Relaxed structures: Ti2S3Se

Sheets with different numbers of (100) layers were taken from layered Ti2S3Se, stacked as in the bulk. Indices refer to the conventional cell of the ordered crystal (Cm). On the hexagonal axes of the simpler crystal in which S and Se aren't told apart, (100) is of the type {0001}. Each sheet stands free in vacuum, and its atoms and in-plane lattice relaxed.

Ti2S3Se (Cm), relaxed in LDA (CP2K):
{"group": "Cm", "cell": {"a": 11.728, "b": 3.3, "c": 5.722, "beta": 99.28}, "sites": [["S", "2a", 0.1265, 0.5, 0.8728], ["S", "2a", 0.1311, 0, 0.3767], ["S", "2a", 0.3742, 0.5, 0.2918], ["Se", "2a", 0.3609, 0, 0.7894], ["Ti", "2a", 0.002, 0.5, 0.4965], ["Ti", "2a", 0.0072, 0, 0.0069]]}

A sheet of Ti2S3Se (Cm), 1 layer, relaxed in PBE+D3(BJ) (GPAW):
6
Lattice="5.783 0 0 0 3.3394 0 0 0 16.1557" pbc="T T F"
Se 4.846 1.67 6.49
S 1.924 0 6.639
Ti 2.873 1.67 8.108
Ti 0.017 0 8.242
S 4.789 1.67 9.634
S 1.936 0 9.658

A sheet of Ti2S3Se (Cm), 1 layer, relaxed in LDA (CP2K):
6
Lattice="5.6967 0 0 0 3.2864 0 0 0 16.1557" pbc="T T F"
Se 4.782 1.643 6.508
S 1.894 0 6.652
Ti 2.831 1.643 8.089
Ti 0.018 0 8.263
S 1.907 0 9.639
S 4.708 1.643 9.621

A sheet of Ti2S3Se (Cm), 2 layers, relaxed in PBE+D3(BJ) (GPAW):
12
Lattice="5.7786 0 0 0 3.3366 0 0 0 21.9972" pbc="T T F"
Se 4.831 1.668 6.423
S 1.931 0 6.59
Ti 2.875 1.668 8.079
Ti 0.023 0 8.161
S 1.93 0 9.605
S 4.805 1.668 9.564
Se 3.887 0 12.403
S 0.96 1.668 12.533
Ti 1.91 0 13.992
Ti 4.839 1.668 14.154
S 3.822 0 15.534
S 0.981 1.668 15.552

A sheet of Ti2S3Se (Cm), 2 layers, relaxed in LDA (CP2K):
12
Lattice="5.7044 0 0 0 3.2888 0 0 0 21.9972" pbc="T T F"
Se 4.781 1.644 6.477
S 1.912 0 6.645
Ti 2.847 1.644 8.101
Ti 0.033 0 8.216
S 1.909 0 9.628
S 4.744 1.644 9.59
Se 3.833 0 12.378
S 0.944 1.644 12.508
Ti 1.878 0 13.951
Ti 4.772 1.644 14.124
S 3.763 0 15.474
S 0.958 1.644 15.497

A sheet of Ti2S3Se (Cm), 3 layers, relaxed in PBE+D3(BJ) (GPAW):
18
Lattice="5.7787 0 0 0 3.3363 0 0 0 27.8388" pbc="T T F"
Se 4.823 1.668 6.387
S 1.925 0 6.556
Ti 2.869 1.668 8.048
Ti 0.017 0 8.12
S 4.8 1.668 9.528
S 1.922 0 9.57
Se 3.881 0 12.341
S 0.971 1.668 12.486
Ti 1.917 0 13.963
Ti 4.848 1.668 14.076
S 3.845 0 15.463
S 0.978 1.668 15.498
Se 2.933 1.668 18.279
S 0.009 0 18.41
Ti 0.958 1.668 19.873
Ti 3.888 0 20.025
S 0.029 0 21.43
S 2.874 1.668 21.407

A sheet of Ti2S3Se (Cm), 3 layers, relaxed in LDA (CP2K):
18
Lattice="5.7107 0 0 0 3.2953 0 0 0 27.8388" pbc="T T F"
Se 4.768 1.648 6.512
S 1.899 0 6.681
Ti 2.832 1.648 8.141
Ti 0.014 0 8.233
S 4.734 1.648 9.617
S 1.893 0 9.658
Se 3.831 0 12.355
S 0.962 1.648 12.506
Ti 1.891 0 13.976
Ti 4.793 1.648 14.067
S 3.8 0 15.438
S 0.96 1.648 15.485
Se 2.903 1.648 18.187
S 0.019 0 18.325
Ti 0.95 1.648 19.781
Ti 3.851 0 19.917
S 0.029 0 21.309
S 2.848 1.648 21.273
